Orthorhombic CdHgZn3Te5 from first principles

This crystal was modelled from CdHgZn3Se5 (Imm2; itself made from CdZn4Se5 by substitution) by replacing Se by Te.

Method
The geometry is from r2SCAN (our DFT code, 500 eV cutoff) under symmetry constraints. Single-point runs followed with the hybrid HSE06 (our DFT code).

Computing times, on virtual CPUs of a shared AMD EPYC server
Method | k-points | One run
r2SCAN (our DFT code) | 6×6×6 | 3 min on 1 CPU
SCAN (VASP) | 6×6×6 | not given
HSE06 (our DFT code) | 3×3×3 | 78 s on 2 CPUs
DD-RSH-CAM (our DFT code) | 3×3×3 | 80 s on 2 CPUs
One run is the wall time to compute the 10-atom cell from scratch, at fixed geometry with those k-points, plus any analysis of its bands, orbitals and charges, which differs between methods. One run of DD-RSH-CAM (our DFT code) leaves out the run for its permittivity.

Spin-orbit coupling is left out of the properties listed below, though the crystal holds Hg and Te. For the thermal conductivity, force constants were fitted to randomly displaced supercells, with k-meshes of their own, for the phonons' Boltzmann equation with three-phonon, four-phonon and isotope scattering. The crystal is perfect, ordered and at its 0 K volume, and conduction and scattering by electrons are left out. With r2SCAN or PBEsol, half of about 90 measured crystals came within a fifth and nine in ten within a factor of 2, not counting the softest and most anharmonic, for which no value is given. Heat that tunnels between modes is added, by Wigner's formula. A random alloy can conduct several times less than an ordered one, and tens of times less if its masses differ widely. A learned potential lacks long-range dipole forces, and is typically 10 to 25% from DFT.

Structure
data_CdHgZn3Te5
_symmetry_space_group_name_H-M 'Imm2'
_symmetry_Int_Tables_number 44
_cell_length_a 4.436
_cell_length_b 4.436
_cell_length_c 31.663
_cell_angle_alpha 90
_cell_angle_beta 90
_cell_angle_gamma 90
loop_
_atom_site_label
_atom_site_fract_x
_atom_site_fract_y
_atom_site_fract_z
Zn1 0 0 0.1
Zn2 0 0 0.3031
Zn3 0 0 0.8969
Te1 0 0.5 0.2567
Te2 0.5 0 0.35
Te3 0 0.5 0.4435
Te4 0 0.5 0.0533
Te5 0.5 0 0.1464
Cd1 0 0 0.4984
Hg1 0 0 0.7016

Properties
Property | Method and value
Band gap (eV) | r2SCAN gives 1.01, HSE06 gives 1.45
Formation energy (eV/atom) | r2SCAN gives −0.479
Volume per atom (Å³) | r2SCAN gives 31.15
Mean lattice thermal conductivity at 300 K (W/(m K)) | r2SCAN gives 2.29

In r2SCAN the gap is direct; the valence edge is mainly Te p; the conduction edge is mainly Zn s and Te s. vdW-DF3-opt1 typically makes a semiconductor's gap 1.2 eV too narrow. VdW-DF3-opt1 in the program Quantum ESPRESSO disagrees on the band gap, giving 0.40 eV. AM05 in the program VASP disagrees on the band gap, giving 0.52 eV.

Stability
At 0 K, r2SCAN finds no imaginary vibration at the zone centre.